Relaxed structures: WC

Films of WC with (001) faces were cut to different thicknesses. Each has the bulk's composition, and bare surfaces. The in-plane lattice was held at the bulk's, and all atoms relaxed.

The (001) surface of WC (Cmcm), 4.5 Å film, relaxed in PBEsol (GPAW):
6
Lattice="3.0239 0 0 -1.5119 4.8936 0 0 0 15.9672" pbc="T T F"
C 1.512 1.413 6.489
W 1.512 3.366 6.637
W 0 1.372 7.984
C 0 3.595 7.984
W 1.512 3.366 9.33
C 1.512 1.413 9.479

The (001) surface of WC (Cmcm), 5.9 Å film, relaxed in PBEsol (GPAW):
8
Lattice="3.0239 0 0 -1.5119 4.8936 0 0 0 17.4508" pbc="T T F"
C 1.512 1.467 6.535
W 1.512 3.429 6.617
C 0 3.649 7.896
W 0 1.464 8.033
W 1.512 3.43 9.417
C 1.512 1.245 9.555
W 0 1.465 10.834
C 0 3.427 10.916

The (001) surface of WC (Cmcm), 7.4 Å film, relaxed in PBEsol (GPAW):
10
Lattice="3.0239 0 0 -1.5119 4.8936 0 0 0 18.9344" pbc="T T F"
C 1.512 1.427 6.499
W 1.512 3.41 6.637
W 0 1.397 7.962
C 0 3.589 7.95
C 1.512 1.276 9.467
W 1.512 3.39 9.467
W 0 1.397 10.972
C 0 3.589 10.984
W 1.512 3.41 12.298
C 1.512 1.427 12.435

The (001) surface of WC (Cmcm), 8.9 Å film, relaxed in PBEsol (GPAW):
12
Lattice="3.0239 0 0 -1.5119 4.8936 0 0 0 20.418" pbc="T T F"
C 1.512 1.497 6.507
W 1.512 3.476 6.658
C 0 3.678 7.937
W 0 1.48 7.971
C 1.512 1.294 9.486
W 1.512 3.462 9.469
W 0 1.432 10.949
C 0 3.6 10.932
W 1.512 3.414 12.447
C 1.512 1.215 12.481
W 0 1.417 13.76
C 0 3.397 13.911
